Relaxed structures: MgRuIn2

In MgRuIn2, one Ru atom in 6 was replaced by Fe, Ag or Os. All runs used one cell of 24 atoms, in which the atoms and the lattice relaxed.

MgRuIn2 (Cmcm), relaxed in PBEsol:
{"group": "Cmcm", "cell": {"a": 3.405, "b": 10.5, "c": 8.613}, "sites": [["In", "8f", 0, 0.3636, 0.0442], ["Mg", "4c", 0, 0.0491, 0.25], ["Ru", "4c", 0, 0.2435, 0.75]]}

MgRuIn2 (Cmcm), relaxed in r2SCAN+rVV10:
{"group": "Cmcm", "cell": {"a": 3.422, "b": 10.461, "c": 8.649}, "sites": [["In", "8f", 0, 0.3634, 0.0455], ["Mg", "4c", 0, 0.0488, 0.25], ["Ru", "4c", 0, 0.2441, 0.75]]}

MgRuIn2 (Cmcm), relaxed in HSE06:
{"group": "Cmcm", "cell": {"a": 3.437, "b": 10.452, "c": 8.7}, "sites": [["In", "8f", 0, 0.3623, 0.0482], ["Mg", "4c", 0, 0.0504, 0.25], ["Ru", "4c", 0, 0.2454, 0.75]]}

Fe substituting for Ru in MgRuIn2 (Cmcm), 1 in 6, spin-polarized, relaxed in r2SCAN:
{"group": "Amm2", "cell": {"a": 8.828, "b": 9.903, "c": 10.73}, "sites": [["Fe", "2a", 0, 0, 0.0849], ["In", "4c", 0.1978, 0, 0.6867], ["In", "4c", 0.2898, 0, 0.9551], ["In", "8f", 0.2189, 0.1558, 0.2048], ["In", "8f", 0.2952, 0.1752, 0.4763], ["Mg", "2a", 0, 0, 0.4049], ["Mg", "2b", 0.5, 0, 0.2997], ["Mg", "4d", 0, 0.173, 0.8675], ["Mg", "4e", 0.5, 0.1678, 0.7751], ["Ru", "2b", 0.5, 0, 0.5748], ["Ru", "4d", 0, 0.1944, 0.5934], ["Ru", "4e", 0.5, 0.152, 0.0778]]}

Fe substituting for Ru in MgRuIn2 (Cmcm), 1 in 6, spin-polarized, relaxed in PBEsol:
{"group": "Amm2", "cell": {"a": 8.72, "b": 9.825, "c": 10.715}, "sites": [["Fe", "2a", 0, 0, 0.0851], ["In", "4c", 0.1991, 0, 0.686], ["In", "4c", 0.2836, 0, 0.9557], ["In", "8f", 0.217, 0.1546, 0.205], ["In", "8f", 0.2948, 0.1763, 0.4754], ["Mg", "2a", 0, 0, 0.4053], ["Mg", "2b", 0.5, 0, 0.3019], ["Mg", "4d", 0, 0.1711, 0.8681], ["Mg", "4e", 0.5, 0.1674, 0.7754], ["Ru", "2b", 0.5, 0, 0.5744], ["Ru", "4d", 0, 0.1943, 0.5925], ["Ru", "4e", 0.5, 0.1487, 0.0781]]}

Fe substituting for Ru in MgRuIn2 (Cmcm), 1 in 6, spin-polarized, relaxed in r2SCAN+rVV10:
{"group": "Amm2", "cell": {"a": 8.798, "b": 9.828, "c": 10.7}, "sites": [["Fe", "2a", 0, 0, 0.0849], ["In", "4c", 0.1985, 0, 0.6868], ["In", "4c", 0.2882, 0, 0.9548], ["In", "8f", 0.2192, 0.1558, 0.2051], ["In", "8f", 0.2947, 0.1754, 0.4759], ["Mg", "2a", 0, 0, 0.4036], ["Mg", "2b", 0.5, 0, 0.3008], ["Mg", "4d", 0, 0.1725, 0.867], ["Mg", "4e", 0.5, 0.1677, 0.7762], ["Ru", "2b", 0.5, 0, 0.5752], ["Ru", "4d", 0, 0.1944, 0.5929], ["Ru", "4e", 0.5, 0.1512, 0.078]]}

Fe substituting for Ru in MgRuIn2 (Cmcm), 1 in 6, spin-polarized, relaxed in HSE06:
{"group": "Amm2", "cell": {"a": 8.897, "b": 9.924, "c": 10.659}, "sites": [["Fe", "2a", 0, 0, 0.085], ["In", "4c", 0.1987, 0, 0.6906], ["In", "4c", 0.2989, 0, 0.9574], ["In", "8f", 0.219, 0.1595, 0.2019], ["In", "8f", 0.2961, 0.1715, 0.4762], ["Mg", "2a", 0, 0, 0.4038], ["Mg", "2b", 0.5, 0, 0.2927], ["Mg", "4d", 0, 0.1762, 0.8692], ["Mg", "4e", 0.5, 0.1684, 0.7756], ["Ru", "2b", 0.5, 0, 0.5762], ["Ru", "4d", 0, 0.1879, 0.5945], ["Ru", "4e", 0.5, 0.1583, 0.0777]]}

Ag substituting for Ru in MgRuIn2 (Cmcm), 1 in 6, relaxed in r2SCAN:
{"group": "Amm2", "cell": {"a": 8.834, "b": 10.138, "c": 10.631}, "sites": [["Ag", "2a", 0, 0, 0.0795], ["In", "4c", 0.2019, 0, 0.6963], ["In", "4c", 0.3013, 0, 0.9598], ["In", "8f", 0.2184, 0.1652, 0.1998], ["In", "8f", 0.293, 0.1666, 0.4744], ["Mg", "2a", 0, 0, 0.4019], ["Mg", "2b", 0.5, 0, 0.2872], ["Mg", "4d", 0, 0.1786, 0.8721], ["Mg", "4e", 0.5, 0.1677, 0.7795], ["Ru", "2b", 0.5, 0, 0.5759], ["Ru", "4d", 0, 0.1783, 0.5971], ["Ru", "4e", 0.5, 0.1641, 0.0747]]}

Ag substituting for Ru in MgRuIn2 (Cmcm), 1 in 6, relaxed in PBEsol:
{"group": "Amm2", "cell": {"a": 8.761, "b": 10.058, "c": 10.608}, "sites": [["Ag", "2a", 0, 0, 0.0801], ["In", "4c", 0.2025, 0, 0.6952], ["In", "4c", 0.299, 0, 0.9591], ["In", "8f", 0.2188, 0.1644, 0.2007], ["In", "8f", 0.2924, 0.1678, 0.4742], ["Mg", "2a", 0, 0, 0.4012], ["Mg", "2b", 0.5, 0, 0.2896], ["Mg", "4d", 0, 0.1771, 0.8715], ["Mg", "4e", 0.5, 0.1676, 0.7797], ["Ru", "2b", 0.5, 0, 0.5755], ["Ru", "4d", 0, 0.1793, 0.5964], ["Ru", "4e", 0.5, 0.1625, 0.0751]]}

Ag substituting for Ru in MgRuIn2 (Cmcm), 1 in 6, relaxed in r2SCAN+rVV10:
{"group": "Amm2", "cell": {"a": 8.803, "b": 10.051, "c": 10.61}, "sites": [["Ag", "2a", 0, 0, 0.0798], ["In", "4c", 0.2027, 0, 0.6962], ["In", "4c", 0.3, 0, 0.9596], ["In", "8f", 0.2188, 0.1649, 0.2003], ["In", "8f", 0.2924, 0.1669, 0.474], ["Mg", "2a", 0, 0, 0.4002], ["Mg", "2b", 0.5, 0, 0.2885], ["Mg", "4d", 0, 0.1776, 0.8715], ["Mg", "4e", 0.5, 0.1677, 0.7804], ["Ru", "2b", 0.5, 0, 0.5763], ["Ru", "4d", 0, 0.1785, 0.5963], ["Ru", "4e", 0.5, 0.1637, 0.0751]]}

Ag substituting for Ru in MgRuIn2 (Cmcm), 1 in 6, relaxed in HSE06:
{"group": "Amm2", "cell": {"a": 8.872, "b": 10.062, "c": 10.647}, "sites": [["Ag", "2a", 0, 0, 0.0799], ["In", "4c", 0.2015, 0, 0.697], ["In", "4c", 0.3032, 0, 0.9604], ["In", "8f", 0.2189, 0.1671, 0.1988], ["In", "8f", 0.2943, 0.1657, 0.4743], ["Mg", "2a", 0, 0, 0.4046], ["Mg", "2b", 0.5, 0, 0.2847], ["Mg", "4d", 0, 0.1796, 0.8727], ["Mg", "4e", 0.5, 0.1677, 0.7784], ["Ru", "2b", 0.5, 0, 0.5771], ["Ru", "4d", 0, 0.1777, 0.597], ["Ru", "4e", 0.5, 0.1648, 0.0752]]}

Os substituting for Ru in MgRuIn2 (Cmcm), 1 in 6, relaxed in r2SCAN:
{"group": "Amm2", "cell": {"a": 8.694, "b": 10.357, "c": 10.464}, "sites": [["In", "4c", 0.2041, 0, 0.6955], ["In", "4c", 0.296, 0, 0.9718], ["In", "8f", 0.2047, 0.168, 0.1966], ["In", "8f", 0.2964, 0.1668, 0.4701], ["Mg", "2a", 0, 0, 0.3806], ["Mg", "2b", 0.5, 0, 0.2835], ["Mg", "4d", 0, 0.1658, 0.8832], ["Mg", "4e", 0.5, 0.166, 0.7842], ["Os", "2a", 0, 0, 0.0908], ["Ru", "2b", 0.5, 0, 0.5765], ["Ru", "4d", 0, 0.1661, 0.5888], ["Ru", "4e", 0.5, 0.1673, 0.0773]]}

Os substituting for Ru in MgRuIn2 (Cmcm), 1 in 6, relaxed in PBEsol:
{"group": "Amm2", "cell": {"a": 8.625, "b": 10.235, "c": 10.482}, "sites": [["In", "4c", 0.2057, 0, 0.6963], ["In", "4c", 0.2944, 0, 0.9707], ["In", "8f", 0.2066, 0.1677, 0.1973], ["In", "8f", 0.2946, 0.1668, 0.4696], ["Mg", "2a", 0, 0, 0.3807], ["Mg", "2b", 0.5, 0, 0.284], ["Mg", "4d", 0, 0.1661, 0.8825], ["Mg", "4e", 0.5, 0.1661, 0.7845], ["Os", "2a", 0, 0, 0.0909], ["Ru", "2b", 0.5, 0, 0.5763], ["Ru", "4d", 0, 0.1665, 0.5893], ["Ru", "4e", 0.5, 0.1672, 0.077]]}

Os substituting for Ru in MgRuIn2 (Cmcm), 1 in 6, relaxed in r2SCAN+rVV10:
{"group": "Amm2", "cell": {"a": 8.664, "b": 10.284, "c": 10.437}, "sites": [["In", "4c", 0.2046, 0, 0.696], ["In", "4c", 0.2955, 0, 0.9713], ["In", "8f", 0.2052, 0.1679, 0.197], ["In", "8f", 0.2958, 0.1668, 0.4697], ["Mg", "2a", 0, 0, 0.38], ["Mg", "2b", 0.5, 0, 0.2842], ["Mg", "4d", 0, 0.1659, 0.8825], ["Mg", "4e", 0.5, 0.166, 0.7849], ["Os", "2a", 0, 0, 0.0905], ["Ru", "2b", 0.5, 0, 0.5768], ["Ru", "4d", 0, 0.1662, 0.5886], ["Ru", "4e", 0.5, 0.1673, 0.0776]]}

Os substituting for Ru in MgRuIn2 (Cmcm), 1 in 6, relaxed in HSE06:
{"group": "Amm2", "cell": {"a": 8.714, "b": 10.324, "c": 10.436}, "sites": [["In", "4c", 0.2019, 0, 0.6944], ["In", "4c", 0.2977, 0, 0.9729], ["In", "8f", 0.2027, 0.1679, 0.1961], ["In", "8f", 0.2986, 0.1669, 0.4707], ["Mg", "2a", 0, 0, 0.3814], ["Mg", "2b", 0.5, 0, 0.2827], ["Mg", "4d", 0, 0.1658, 0.8836], ["Mg", "4e", 0.5, 0.1658, 0.7835], ["Os", "2a", 0, 0, 0.0896], ["Ru", "2b", 0.5, 0, 0.5781], ["Ru", "4d", 0, 0.1664, 0.5871], ["Ru", "4e", 0.5, 0.1673, 0.079]]}
